Relaxed structures from a DFT study of interstitial Ar in Si3N4 (P63/m)

They can include metastable forms and reference structures, such as a clean host or a free molecule. Learned potentials proposed many of the starting structures, and made any amorphous part.

A periodic cell (ArN48Si36), relaxed in r2SCAN:
85
Lattice="3.8028 -6.5866 5.8122 -7.6055 0 5.8122 -3.8028 -6.5866 -5.8122" pbc="T T T"
N -2.79 -8.756 -2.183
N -6.186 -6.383 -2.183
N -2.433 -4.627 -2.183
N -1.023 -11.015 -0.757
N -9.026 -6.783 -0.757
N -1.359 -1.968 -0.757
Si -3.593 -9.259 -0.73
N -5.173 -8.555 -0.73
N -1.414 -6.792 -0.731
Si -6.221 -5.435 -0.729
Si -1.594 -5.072 -0.73
N -4.822 -4.418 -0.73
Si -0.217 -10.514 0.707
N -7.607 -8.77 0.712
N -2.783 -8.76 0.72
N -0.012 -8.793 0.712
Si -6.012 -8.106 0.72
Si -8.995 -7.732 0.707
Si -1.384 -7.743 0.719
N -6.194 -6.386 0.72
N -2.432 -4.62 0.719
Si -4.013 -3.917 0.72
N -3.789 -2.203 0.712
Si -2.197 -1.521 0.707
Si -2.416 -12.03 2.167
Si -5.351 -11.621 2.183
N -3.77 -10.96 2.171
N -1.011 -11.017 2.165
Si -3.584 -9.244 2.179
N -5.172 -8.549 2.172
N -9.035 -6.793 2.164
N -1.42 -6.794 2.172
Si -6.212 -5.45 2.179
Si 1.33 -5.414 2.183
Si -9.21 -5.069 2.168
Si -1.612 -5.071 2.178
N -7.605 -4.432 2.171
N -4.816 -4.423 2.172
N -0.032 -4.374 2.171
Si -7.386 -2.732 2.183
Si 0.215 -2.666 2.167
N -1.364 -1.955 2.164
N -6.172 -11.066 3.624
Si -0.219 -10.52 3.623
Si -7.822 -10.445 3.621
N -0.033 -8.804 3.63
N -7.607 -8.746 3.631
N -2.791 -8.746 3.637
Si -6.002 -8.109 3.635
Si 1.547 -8.142 3.62
Si -9 -7.727 3.623
Si -1.387 -7.732 3.635
N -6.178 -6.385 3.638
N 1.259 -6.402 3.624
N -2.438 -4.634 3.637
Si -4.019 -3.925 3.634
N -6.496 -2.297 3.624
N -3.769 -2.216 3.631
Si -2.191 -1.519 3.623
Si -5.133 -1.179 3.621
Si -5.384 -11.629 5.069
N -3.788 -10.969 5.092
Si -3.585 -9.249 5.095
N -5.171 -8.55 5.095
N -1.42 -6.793 5.095
Si -6.215 -5.446 5.095
Si 1.352 -5.438 5.069
Si -1.607 -5.07 5.095
N -7.604 -4.411 5.092
N -4.816 -4.423 5.095
N -0.016 -4.385 5.092
Si -7.377 -2.7 5.069
N -6.236 -11.212 6.52
Si -6.02 -8.133 6.546
Si -1.357 -7.737 6.546
N 1.418 -6.384 6.52
Si -4.03 -3.896 6.547
N -6.59 -2.17 6.52
N -2.782 -8.747 6.56
N -6.183 -6.394 6.56
N -2.443 -4.625 6.561
N -5.227 -8.682 7.993
N -1.278 -6.776 7.993
N -4.904 -4.309 7.993
Ar -3.803 -6.589 8.805

A periodic cell (ArN48Si36, charge +2), relaxed in r2SCAN:
85
Lattice="3.8028 -6.5866 5.8122 -7.6055 0 5.8122 -3.8028 -6.5866 -5.8122" pbc="T T T"
N -3.14 -8.403 -2.184
Si -2.421 -6.834 -2.176
N -6.163 -6.347 -2.187
N -2.529 -4.779 -2.177
N -1.031 -11.055 -0.735
Si -3.69 -9.181 -0.714
N -5.286 -8.543 -0.691
N -9.015 -6.773 -0.696
Si -6.205 -5.414 -0.722
N -4.81 -4.401 -0.717
N -1.41 -1.978 -0.743
N -1.699 -6.601 -0.639
Si -1.6 -4.897 -0.617
N -0.005 -8.689 0.61
Si -0.213 -10.408 0.662
N -2.729 -8.777 0.667
Si -1.414 -7.661 0.698
N -6.267 -6.339 0.735
N -3.848 -2.159 0.684
Si -2.273 -1.503 0.698
Si -6.042 -8.052 0.759
Si -9.051 -7.707 0.769
N -2.437 -4.446 0.797
Si -4.058 -3.857 0.758
N -7.645 -8.734 0.873
Si -5.282 -11.666 2.086
N -0.987 -10.969 2.128
N -3.745 -10.942 2.147
Si -3.499 -9.234 2.141
N -4.993 -8.377 2.101
N -9.311 -6.608 2.09
Si -9.2 -4.9 2.095
N -1.49 -1.946 2.148
Si -2.382 -12.005 2.155
N -1.425 -6.734 2.173
Si -6.242 -5.431 2.205
Si 1.293 -5.407 2.172
Si -1.628 -5.002 2.215
N -4.853 -4.397 2.204
N -7.605 -4.341 2.218
N -0.03 -4.31 2.221
Si -7.378 -2.622 2.193
Si 0.089 -2.588 2.167
N -6.06 -11.3 3.614
Si -7.819 -10.873 3.622
Si -0.279 -10.454 3.621
N -6.53 -9.832 3.632
N -2.711 -8.78 3.626
N 0.013 -8.763 3.593
Ar -8.207 -8.377 3.648
Si -5.702 -8.156 3.637
Si 1.591 -8.069 3.619
Si -1.362 -7.692 3.622
N -6.211 -6.442 3.641
N 1.361 -6.354 3.628
N -6.607 -2.108 3.649
Si -2.262 -1.496 3.634
Si -5.195 -1.122 3.646
N -2.466 -4.573 3.652
Si -4.048 -3.884 3.655
N -3.845 -2.171 3.66
Si -5.287 -11.652 5.146
N -3.754 -10.932 5.093
Si -3.499 -9.226 5.114
N -1.413 -6.744 5.082
Si -6.237 -5.428 5.083
Si 1.308 -5.412 5.086
Si -1.618 -5.018 5.073
N -4.841 -4.385 5.116
N -7.604 -4.343 5.075
N -0.024 -4.319 5.051
Si -7.402 -2.624 5.089
N -4.979 -8.353 5.164
N -6.188 -11.001 6.462
Si -5.992 -8.046 6.53
Si -1.385 -7.703 6.531
N 1.367 -6.364 6.52
N -6.291 -6.342 6.543
N -2.416 -4.566 6.55
N -2.731 -8.762 6.578
Si -4.018 -3.882 6.569
N -6.633 -2.145 6.56
N -5.183 -8.538 7.99
N -1.39 -6.775 7.991
N -4.841 -4.48 7.986

A periodic cell (ArN48Si36, charge -2), relaxed in r2SCAN:
85
Lattice="3.8028 -6.5866 5.8122 -7.6055 0 5.8122 -3.8028 -6.5866 -5.8122" pbc="T T T"
N -2.854 -8.872 -2.174
Si -5.988 -8.059 -2.166
Si -1.542 -7.795 -2.179
N -2.445 -4.556 -2.177
N -6.107 -6.348 -2.134
N -1.053 -10.976 -0.737
Si -3.647 -9.303 -0.7
N -5.197 -8.543 -0.702
N -9.085 -6.787 -0.736
N -1.783 -6.817 -0.656
Si -1.634 -5.045 -0.698
N -4.821 -4.352 -0.71
N -1.387 -1.936 -0.745
Si -6.181 -5.429 -0.634
Si -0.249 -10.447 0.709
N -0.057 -8.72 0.726
Si -9.097 -7.733 0.715
Si -1.494 -7.743 0.745
Si -3.99 -3.829 0.716
N -3.797 -2.12 0.683
Si -2.202 -1.485 0.714
N -2.809 -8.861 0.753
N -7.631 -8.68 0.771
Si -6.015 -8.057 0.776
N -2.437 -4.55 0.75
N -6.078 -6.329 0.854
N -7.662 -4.367 2.049
N -5.229 -8.781 2.128
N -9.411 -6.808 2.113
Si -9.262 -5.031 2.137
Si -2.393 -12.02 2.205
Si -5.412 -11.659 2.183
N -3.803 -11.046 2.211
N -1.031 -10.957 2.178
Si -3.61 -9.342 2.193
N -1.509 -6.79 2.194
Si -1.619 -5.061 2.184
N -0.02 -4.434 2.172
N -4.743 -4.217 2.171
Si -7.442 -2.692 2.158
Si 0.173 -2.726 2.153
N -1.381 -1.956 2.174
Si -5.994 -5.344 2.447
N -6.259 -11.227 3.626
Si -7.831 -10.49 3.627
Si -0.225 -10.462 3.634
N -7.63 -8.788 3.645
N -2.812 -8.817 3.645
N -0.035 -8.744 3.625
Si -5.849 -8.19 3.644
Si 1.569 -8.077 3.616
Si -1.448 -7.744 3.636
N -5.187 -6.632 3.646
Ar -7.623 -6.35 3.6
N 1.402 -6.352 3.593
N -2.406 -4.553 3.64
Si -3.96 -3.797 3.637
N -6.614 -2.191 3.618
N -3.781 -2.091 3.633
Si -5.228 -1.149 3.627
Si -5.989 -5.363 4.816
Si -5.416 -11.64 5.084
N -3.794 -11.036 5.079
Si -3.601 -9.323 5.114
N -1.469 -6.785 5.077
Si 1.367 -5.422 5.066
Si -1.632 -5.067 5.094
N -0.038 -4.424 5.117
N -4.737 -4.227 5.103
Si -7.431 -2.729 5.07
N -5.235 -8.788 5.156
N -7.644 -4.4 5.177
N -6.117 -6.346 6.411
N -6.295 -11.169 6.5
N -2.8 -8.749 6.532
Si -6.037 -8.08 6.508
Si -1.413 -7.729 6.531
N 1.441 -6.354 6.54
N -6.62 -2.243 6.517
N -2.441 -4.607 6.551
Si -3.99 -3.82 6.565
Si -6.213 -5.432 7.896
N -5.213 -8.519 7.982
N -1.453 -6.795 7.983
N -4.831 -4.382 7.975

A periodic cell (ArN48Si36, charge -1, atomic moments summing to 0.4 μB), relaxed in r2SCAN:
85
Lattice="3.8028 -6.5866 5.8122 -7.6055 0 5.8122 -3.8028 -6.5866 -5.8122" pbc="T T T"
N -2.857 -8.884 -2.175
Si -1.569 -7.794 -2.18
N -2.422 -4.551 -2.178
N -6.123 -6.357 -2.148
N -1.048 -10.971 -0.736
Si -3.644 -9.313 -0.699
N -5.197 -8.558 -0.708
N -9.084 -6.784 -0.737
N -1.783 -6.819 -0.656
Si -6.184 -5.426 -0.673
Si -1.641 -5.049 -0.689
N -4.814 -4.362 -0.717
N -1.38 -1.965 -0.74
Si -0.247 -10.448 0.711
N -0.051 -8.722 0.724
Si -9.101 -7.735 0.712
Si -1.494 -7.749 0.747
Si -3.994 -3.826 0.712
N -3.796 -2.123 0.689
Si -2.196 -1.494 0.715
N -2.807 -8.865 0.752
N -7.632 -8.681 0.768
Si -6.014 -8.075 0.757
N -6.086 -6.342 0.812
N -2.433 -4.544 0.756
N -5.211 -8.72 2.142
N -9.421 -6.808 2.109
Si -9.264 -5.031 2.128
N -7.619 -4.386 2.055
Si -2.395 -12.021 2.196
Si -5.413 -11.655 2.182
N -3.805 -11.038 2.207
N -1.022 -10.967 2.179
Si -3.605 -9.334 2.195
N -1.5 -6.794 2.192
Si -1.619 -5.068 2.191
N -0.019 -4.442 2.175
N -4.766 -4.23 2.17
Si -7.42 -2.693 2.159
Si 0.171 -2.732 2.152
N -1.381 -1.967 2.175
Si -6.019 -5.364 2.308
N -6.253 -11.201 3.624
Si -7.829 -10.471 3.632
Si -0.214 -10.466 3.63
N -7.631 -8.754 3.643
N -2.807 -8.803 3.643
N -0.025 -8.749 3.624
Si -5.875 -8.171 3.643
Si 1.58 -8.094 3.624
Si -1.434 -7.744 3.637
N -5.332 -6.515 3.642
N 1.418 -6.365 3.608
Ar -7.669 -6.304 3.591
N -2.418 -4.567 3.642
Si -3.97 -3.815 3.638
N -6.606 -2.198 3.62
N -3.787 -2.109 3.634
Si -2.189 -1.486 3.641
Si -5.223 -1.148 3.627
Si -6.009 -5.39 4.966
Si -5.412 -11.637 5.075
N -3.793 -11.024 5.077
Si -3.592 -9.31 5.107
N -5.213 -8.725 5.14
N -1.464 -6.786 5.078
Si 1.375 -5.427 5.074
Si -1.629 -5.07 5.095
N -0.033 -4.432 5.113
N -4.763 -4.239 5.106
Si -7.416 -2.732 5.07
N -7.605 -4.426 5.168
N -6.272 -11.142 6.495
N -2.792 -8.752 6.532
Si -6.032 -8.103 6.526
Si -1.408 -7.725 6.531
N -6.11 -6.364 6.461
N 1.447 -6.362 6.539
N -2.444 -4.596 6.55
N -6.614 -2.254 6.517
Si -3.998 -3.818 6.569
Si -6.209 -5.432 7.94
N -5.202 -8.551 7.988
N -1.453 -6.792 7.986
N -4.832 -4.374 7.985

A periodic cell (ArN48Si36, charge +1, atomic moments summing to 0.5 μB), relaxed in r2SCAN:
85
Lattice="3.8028 -6.5866 5.8122 -7.6055 0 5.8122 -3.8028 -6.5866 -5.8122" pbc="T T T"
N -2.991 -8.674 -2.183
Si -2.728 -6.927 -2.177
N -6.2 -6.344 -2.183
N -2.429 -4.489 -2.177
N -1.046 -11.037 -0.725
Si -3.667 -9.267 -0.722
N -5.242 -8.539 -0.704
N -9.043 -6.773 -0.68
N -1.816 -6.607 -0.676
Si -6.193 -5.4 -0.73
Si -1.621 -4.909 -0.676
N -4.803 -4.375 -0.732
N -1.379 -1.945 -0.734
N -0.02 -8.671 0.604
Si -0.215 -10.394 0.672
N -2.734 -8.824 0.669
Si -6.026 -8.044 0.744
Si -1.464 -7.658 0.657
N -6.229 -6.33 0.726
Si -4.039 -3.845 0.74
N -3.82 -2.145 0.694
Si -2.234 -1.5 0.713
Si -9.091 -7.691 0.804
N -2.423 -4.432 0.775
N -7.644 -8.703 0.87
Si -5.298 -11.669 2.099
N -0.983 -10.952 2.143
Si -3.51 -9.246 2.141
N -4.999 -8.385 2.095
N -9.424 -6.608 2.124
Si -9.223 -4.904 2.145
Si -2.374 -11.995 2.169
N -3.757 -10.952 2.157
N -1.479 -6.75 2.151
Si -6.212 -5.414 2.194
Si 1.302 -5.426 2.169
Si -1.647 -5.024 2.191
N -7.598 -4.366 2.199
N -4.835 -4.367 2.19
N -0.048 -4.378 2.202
Si 0.121 -2.675 2.174
Si -7.379 -2.643 2.191
N -1.434 -1.938 2.167
N -6.084 -11.302 3.625
Si -7.847 -10.828 3.628
Si -0.236 -10.419 3.619
N -6.536 -9.826 3.627
N -2.73 -8.782 3.624
N -0.003 -8.717 3.592
Ar -8.066 -8.183 3.644
Si -5.704 -8.145 3.633
Si 1.596 -8.076 3.624
Si -1.388 -7.69 3.608
N -6.111 -6.4 3.635
N 1.382 -6.355 3.632
N -2.467 -4.583 3.645
N -6.593 -2.138 3.649
Si -2.237 -1.486 3.635
Si -4.038 -3.872 3.65
N -3.825 -2.159 3.663
Si -5.194 -1.125 3.658
N -3.76 -10.937 5.091
Si -3.506 -9.234 5.113
N -1.45 -6.761 5.082
Si -6.211 -5.415 5.081
Si 1.315 -5.432 5.096
Si -1.641 -5.043 5.078
N -7.6 -4.372 5.075
N -4.829 -4.357 5.118
N -0.045 -4.386 5.081
Si -7.398 -2.652 5.09
Si -5.302 -11.647 5.162
N -4.987 -8.367 5.163
N -6.186 -10.983 6.478
Si -5.995 -8.052 6.53
Si -1.382 -7.713 6.535
N 1.388 -6.364 6.54
N -6.261 -6.345 6.534
N -2.726 -8.777 6.575
N -2.43 -4.563 6.556
Si -4.024 -3.85 6.578
N -6.619 -2.2 6.561
N -5.168 -8.517 7.988
N -1.405 -6.781 7.994
N -4.859 -4.452 7.989

A periodic cell (ArN48Si36), relaxed in r2SCAN:
85
Lattice="3.8028 -6.5866 5.8122 -7.6055 0 5.8122 -3.8028 -6.5866 -5.8122" pbc="T T T"
N -2.79 -8.745 -2.192
N -6.183 -6.374 -2.192
N -2.434 -4.62 -2.192
N -1.012 -11.003 -0.744
Si -3.586 -9.235 -0.735
N -5.174 -8.543 -0.734
N -9.028 -6.786 -0.742
N -1.419 -6.785 -0.733
Si -6.211 -5.442 -0.734
Si -1.612 -5.062 -0.734
N -4.817 -4.412 -0.734
N -1.369 -1.954 -0.744
Si -0.218 -10.503 0.713
N -0.028 -8.784 0.722
N -7.598 -8.747 0.722
N -2.794 -8.743 0.726
Si -6.001 -8.094 0.725
Si -8.992 -7.723 0.716
Si -1.394 -7.728 0.724
N -6.18 -6.374 0.726
N -2.435 -4.625 0.726
Si -4.015 -3.92 0.725
N -3.782 -2.21 0.72
Si -2.198 -1.515 0.713
Si -2.419 -12.016 2.167
Si -5.4 -11.641 2.154
N -3.804 -10.975 2.167
N -1.022 -10.994 2.168
Si -3.585 -9.258 2.18
N -5.172 -8.546 2.186
N -9.016 -6.78 2.17
N -1.416 -6.784 2.185
Si -6.232 -5.429 2.18
Si 1.381 -5.434 2.151
Si -9.201 -5.059 2.168
Si -1.592 -5.053 2.179
N -7.607 -4.38 2.165
N -4.821 -4.413 2.185
N 0.004 -4.386 2.166
Si -7.387 -2.663 2.154
Si 0.213 -2.667 2.167
N -1.37 -1.968 2.167
N -6.24 -11.21 3.608
Si -7.824 -10.508 3.611
Si -0.211 -10.502 3.62
N -7.634 -8.79 3.61
N -2.749 -8.796 3.634
N 0.024 -8.793 3.609
Si -6.048 -8.135 3.627
Si 1.608 -8.1 3.611
Si -8.996 -7.73 3.621
Si -1.337 -7.748 3.627
N -6.248 -6.387 3.633
N 1.426 -6.376 3.606
N -2.411 -4.56 3.634
Si -4.024 -3.859 3.626
N -6.595 -2.152 3.609
N -3.8 -2.157 3.61
Si -2.202 -1.509 3.618
Si -5.193 -1.133 3.611
Ar -3.803 -6.577 5.023
Si -5.407 -11.649 5.07
N -3.8 -11.011 5.074
Si -3.592 -9.313 5.073
N -5.254 -8.709 5.072
N -1.234 -6.772 5.072
Si -6.275 -5.395 5.069
Si 1.39 -5.437 5.069
Si -1.54 -5.03 5.075
N -7.641 -4.366 5.074
N 0.035 -4.363 5.074
N -4.92 -4.258 5.071
Si -7.39 -2.657 5.07
N -6.239 -11.205 6.529
N -2.758 -8.777 6.51
Si -6.044 -8.132 6.517
Si -1.338 -7.745 6.518
N -6.228 -6.387 6.506
N 1.422 -6.378 6.528
N -2.423 -4.576 6.511
Si -4.027 -3.863 6.516
N -6.591 -2.157 6.529
N -5.174 -8.551 7.961
N -1.412 -6.782 7.961
N -4.822 -4.409 7.961

A periodic cell (ArN96Si72), relaxed in r2SCAN:
169
Lattice="0 13.1731 0 11.4083 6.5866 0 -3.8028 6.5866 -11.6244" pbc="T T T"
N -2.425 8.555 -10.906
N 1.024 10.994 -10.889
N 3.81 10.982 -10.902
Si -2.21 11.652 -10.892
Si 5.404 11.657 -10.909
Si 2.422 12.019 -10.892
N -2.398 13.376 -10.889
N 5.212 13.382 -10.906
N 1.375 15.148 -10.889
Si -0.212 15.848 -10.892
Si 7.394 15.838 -10.909
N -2.786 17.581 -10.906
N -0.007 17.567 -10.902
N 4.823 17.581 -10.894
N 7.606 17.556 -10.902
Si 1.587 18.241 -10.896
Si -1.389 18.61 -10.909
Si 6.226 18.599 -10.896
N 1.407 19.965 -10.894
N 5.179 21.732 -10.894
Si 3.596 22.438 -10.896
N -1.415 6.38 -9.453
Si -1.591 8.105 -9.45
N 6.234 11.208 -9.453
Si 5.185 14.328 -9.45
N 6.591 15.344 -9.453
Si 7.816 23.671 -9.45
N 0 8.782 -9.442
N 2.786 8.764 -9.445
Si 0.21 10.499 -9.438
N -1.375 11.202 -9.438
N 2.394 12.967 -9.438
Si -2.42 14.328 -9.438
Si 2.21 14.692 -9.438
N -1.019 15.349 -9.438
N 3.802 15.367 -9.442
Si 4.011 17.084 -9.443
N 2.426 17.789 -9.445
N 6.197 19.552 -9.445
Si 1.382 20.917 -9.443
Si 6.015 21.277 -9.443
N 7.606 21.955 -9.442
Si -1.382 5.431 -7.998
N -2.427 8.557 -7.998
Si 3.594 9.262 -7.992
N 1.015 11.002 -7.983
N 3.803 10.978 -7.994
Si -2.211 11.654 -7.986
Si 5.395 11.654 -7.998
Si 2.421 12.017 -7.986
N -2.387 13.379 -7.983
N 5.212 13.379 -7.998
N 1.373 15.138 -7.983
Si -0.21 15.847 -7.986
Si 7.396 15.847 -7.998
N -0.001 17.564 -7.994
N 4.82 17.582 -7.991
N 7.606 17.563 -7.994
Si 1.59 18.241 -7.992
Si 6.224 18.602 -7.992
N 1.409 19.967 -7.991
N 5.179 21.729 -7.991
N 8.624 24.169 -7.998
N -1.405 6.383 -6.546
Si 1.38 7.746 -6.54
Si -1.592 8.107 -6.544
N 0 8.789 -6.534
N 2.783 8.765 -6.541
Si 0.211 10.508 -6.527
Si 7.817 10.498 -6.544
N -1.378 11.204 -6.53
N 6.23 11.197 -6.546
N 2.393 12.964 -6.53
Si 5.183 14.327 -6.544
Si 2.203 14.688 -6.527
N -1.016 15.35 -6.53
N 3.796 15.364 -6.534
N 6.583 15.352 -6.546
Si 4.01 17.081 -6.54
N 2.426 17.786 -6.541
N 6.2 19.554 -6.542
Si 8.995 20.91 -6.527
Si 6.018 21.278 -6.54
N 7.612 21.951 -6.534
N 0.006 4.401 -5.088
Si 1.598 5.071 -5.088
Si -1.383 5.434 -5.092
N 1.417 6.792 -5.092
N 5.173 8.55 -5.092
Si 3.593 9.254 -5.088
N 1.013 11.015 -5.062
N 3.809 10.968 -5.088
N 8.62 11.007 -5.095
Si 5.398 11.653 -5.092
Si 2.442 12.021 -5.074
N 5.223 13.377 -5.095
N 1.362 15.129 -5.062
N 8.974 15.135 -5.095
Si 7.393 15.844 -5.092
Si -0.224 15.864 -5.074
N 4.818 17.591 -5.092
N 7.594 17.564 -5.088
Si 9.19 18.22 -5.074
Si 6.218 18.607 -5.088
N 9.034 19.961 -5.062
N -1.093 2.278 -3.626
N 2.434 4.628 -3.635
N 6.183 6.379 -3.635
Si 1.394 7.727 -3.633
Si 5.995 8.103 -3.633
N 0 8.743 -3.641
N 2.792 8.751 -3.635
N 7.573 8.801 -3.641
Si 0.214 10.44 -3.626
Si 7.817 10.511 -3.638
N 6.237 11.218 -3.638
N 2.52 12.98 -3.626
N 9.983 12.965 -3.638
Si 5.195 14.321 -3.638
Si 2.259 14.724 -3.626
Si 9.805 14.686 -3.638
N 6.597 15.336 -3.637
N 3.836 15.387 -3.641
Si 4.02 17.102 -3.633
N 9.982 17.673 -3.626
Si 8.935 20.94 -3.626
Ar 0 13.173 -2.798
Si -0.212 2.733 -2.185
N -0.001 4.43 -2.172
N 4.812 4.423 -2.175
Si 1.604 5.072 -2.174
Si 6.214 5.439 -2.174
N 1.425 6.794 -2.174
N 8.867 6.779 -2.184
N 5.172 8.542 -2.174
Si 3.591 9.248 -2.174
N 1.104 10.876 -2.184
N 3.837 10.958 -2.171
N 8.617 11.007 -2.177
Si 5.414 11.657 -2.179
Si 2.473 11.99 -2.185
Si 10.014 12.033 -2.179
N 5.225 13.38 -2.177
N 8.976 15.132 -2.177
N 1.437 15.277 -2.184
Si 7.389 15.829 -2.179
N 7.572 17.544 -2.171
Si 9.147 18.209 -2.185
Si 4.016 3.916 -0.72
N 2.436 4.626 -0.716
N 6.184 6.382 -0.716
Si 1.384 7.736 -0.72
Si 8.961 7.74 -0.737
Si 6.008 8.106 -0.72
N 10.393 8.746 -0.749
N -0.005 8.768 -0.721
N 2.789 8.751 -0.716
N 7.596 8.793 -0.721
Si 0.225 10.476 -0.737
Si 7.814 10.506 -0.723
N 6.235 11.211 -0.72
N 2.378 12.972 -0.749
N 9.989 12.967 -0.72
Si 5.192 14.325 -0.723
Si 2.223 14.716 -0.737
Si 9.811 14.687 -0.723
N 6.592 15.34 -0.72
N 3.818 15.37 -0.721
N 10.046 17.8 -0.749

A periodic cell (ArN96Si72), relaxed in r2SCAN:
169
Lattice="0 13.1731 0 11.4083 6.5866 0 -3.8028 6.5866 -11.6244" pbc="T T T"
N -2.426 8.561 -10.899
N 1.021 10.996 -10.906
N 3.803 10.975 -10.897
Si -2.212 11.656 -10.904
Si 5.394 11.655 -10.899
Si 2.422 12.018 -10.904
N -2.395 13.38 -10.906
N 5.21 13.38 -10.899
N 1.376 15.147 -10.906
Si 7.396 15.85 -10.898
Si -0.208 15.85 -10.904
N -2.782 17.582 -10.899
N 0.004 17.567 -10.897
N 4.818 17.588 -10.892
N 7.603 17.568 -10.897
Si 1.596 18.244 -10.891
Si -1.381 18.605 -10.899
Si 6.221 18.608 -10.891
N 1.414 19.968 -10.891
N 5.178 21.727 -10.892
Si 3.593 22.431 -10.891
Si 0.212 10.503 -9.452
N -1.371 11.204 -9.455
N 2.393 12.971 -9.455
Si -2.418 14.327 -9.451
Si 2.208 14.693 -9.452
N -1.02 15.348 -9.455
N -1.412 6.383 -9.449
Si -1.59 8.107 -9.447
N 0.002 8.786 -9.443
N 2.789 8.757 -9.431
N 6.233 11.206 -9.449
Si 5.184 14.331 -9.447
N 6.588 15.348 -9.449
N 3.8 15.37 -9.443
Si 4.021 17.085 -9.435
N 2.432 17.798 -9.431
N 6.189 19.555 -9.431
Si 1.378 20.911 -9.434
Si 6.011 21.287 -9.434
N 7.607 21.953 -9.443
Si 7.815 23.672 -9.447
Si -1.391 5.437 -7.995
N -2.433 8.545 -7.996
Si 3.582 9.307 -7.985
N 1.012 11.012 -8.001
N 3.806 11.008 -8.001
Si -2.196 11.656 -7.997
Si 5.403 11.662 -7.995
Si 2.414 12.031 -7.997
N -2.378 13.38 -8
N 5.227 13.382 -7.996
N 1.368 15.132 -8
Si -0.216 15.836 -7.997
Si 7.397 15.838 -7.995
N 7.63 17.548 -8.001
N -0.026 17.554 -8.001
N 4.854 17.551 -7.98
Si 1.559 18.209 -7.985
Si 6.269 18.593 -7.985
N 1.364 19.956 -7.979
N 5.192 21.776 -7.98
N 8.616 24.183 -7.996
Ar 3.803 19.762 -6.588
N -1.418 6.38 -6.537
Si 1.332 7.773 -6.54
Si -1.611 8.102 -6.537
N -0.035 8.8 -6.538
N 2.687 8.908 -6.54
Si 0.214 10.511 -6.54
Si 7.822 10.519 -6.537
N -1.368 11.216 -6.54
N 6.234 11.213 -6.537
N 2.38 12.968 -6.54
Si 5.199 14.315 -6.537
Si 2.2 14.691 -6.54
N -1.011 15.338 -6.54
N 3.806 15.332 -6.538
N 6.594 15.344 -6.537
Si 4.013 17.029 -6.54
N 2.352 17.634 -6.54
N 6.371 19.568 -6.54
Si 8.995 20.908 -6.54
Si 6.065 21.308 -6.54
N 7.638 21.978 -6.539
N -0.025 4.383 -5.077
Si 1.563 5.038 -5.094
Si -1.391 5.437 -5.079
N 1.378 6.784 -5.101
N 5.186 8.59 -5.101
Si 3.581 9.303 -5.094
N 1.012 11.012 -5.081
N 3.808 11.005 -5.077
N 8.616 11.01 -5.079
Si 5.404 11.662 -5.079
Si 2.415 12.03 -5.084
N 5.227 13.382 -5.079
N 1.368 15.132 -5.081
N 8.975 15.131 -5.079
Si -0.215 15.838 -5.084
Si 7.397 15.838 -5.079
N 7.627 17.549 -5.077
N 4.846 17.562 -5.101
Si 9.21 18.242 -5.084
Si 6.266 18.596 -5.094
N 9.03 19.966 -5.081
N -1.021 2.177 -3.627
N 2.431 4.622 -3.646
N 6.191 6.382 -3.646
Si 1.38 7.737 -3.644
Si 6.011 8.112 -3.644
N 0.002 8.784 -3.636
N 2.788 8.759 -3.646
N 7.606 8.781 -3.636
Si 0.211 10.502 -3.631
Si 7.815 10.499 -3.628
N 6.233 11.206 -3.625
N 2.395 12.971 -3.627
N 9.997 12.97 -3.625
Si 5.185 14.331 -3.627
Si 2.209 14.693 -3.631
Si 9.818 14.693 -3.628
N 6.588 15.348 -3.625
N 3.802 15.371 -3.636
Si 4.019 17.087 -3.644
N 10.036 17.788 -3.627
Si 8.989 20.914 -3.631
Si -0.209 2.678 -2.178
N 0.003 4.395 -2.18
Si 1.595 5.071 -2.187
Si 6.221 5.434 -2.187
N 1.414 6.795 -2.187
N 5.178 8.554 -2.187
Si 3.593 9.259 -2.187
N 1.02 10.997 -2.178
N 3.804 10.976 -2.18
N 8.625 10.997 -2.175
Si 5.395 11.656 -2.175
Si 2.423 12.017 -2.179
Si 10.027 12.019 -2.175
N 5.211 13.38 -2.174
N 1.376 15.146 -2.178
N 8.982 15.146 -2.175
Si 7.396 15.849 -2.175
N 4.819 17.588 -2.187
N 7.603 17.566 -2.18
Si 9.196 18.242 -2.179
N 9.014 19.966 -2.178
Si 4.012 3.913 -0.733
N 2.429 4.62 -0.733
N 6.195 6.381 -0.733
Si 1.383 7.744 -0.733
Si 8.987 7.743 -0.726
Si 6.015 8.106 -0.733
N 0 8.783 -0.728
N 2.787 8.762 -0.733
N 7.606 8.784 -0.728
N 10.391 8.764 -0.726
Si 0.21 10.499 -0.727
Si 7.815 10.5 -0.722
N 6.232 11.207 -0.721
N 2.394 12.968 -0.727
N 9.997 12.968 -0.721
Si 5.185 14.33 -0.721
Si 2.212 14.693 -0.726
Si 9.817 14.693 -0.722
N 6.589 15.348 -0.721
N 3.804 15.37 -0.728
N 10.033 17.791 -0.727
